Relaxed structures: Ge2SiC

In Ge2SiC, every Ge atom was replaced by Sn or Pb. Each began in the structure of Ge2SiC, and the atoms and the lattice relaxed within its symmetry.

Ge2SiC (P-6m2), unstable to distortion according to a learned potential, relaxed in rev-vdW-DF2 (VASP):
{"group": "P-6m2", "cell": {"a": 3.695, "c": 6.975}, "sites": [["C", "1b", 0, 0, 0.5], ["Ge", "1c", "1/3", "2/3", 0], ["Ge", "1d", "1/3", "2/3", 0.5], ["Si", "1e", "2/3", "1/3", 0]]}

Sn2SiC (P-6m2), unstable to distortion according to a learned potential, relaxed in rev-vdW-DF2 (VASP):
{"group": "P-6m2", "cell": {"a": 4.062, "c": 7.086}, "sites": [["C", "1b", 0, 0, 0.5], ["Si", "1e", "2/3", "1/3", 0], ["Sn", "1c", "1/3", "2/3", 0], ["Sn", "1d", "1/3", "2/3", 0.5]]}
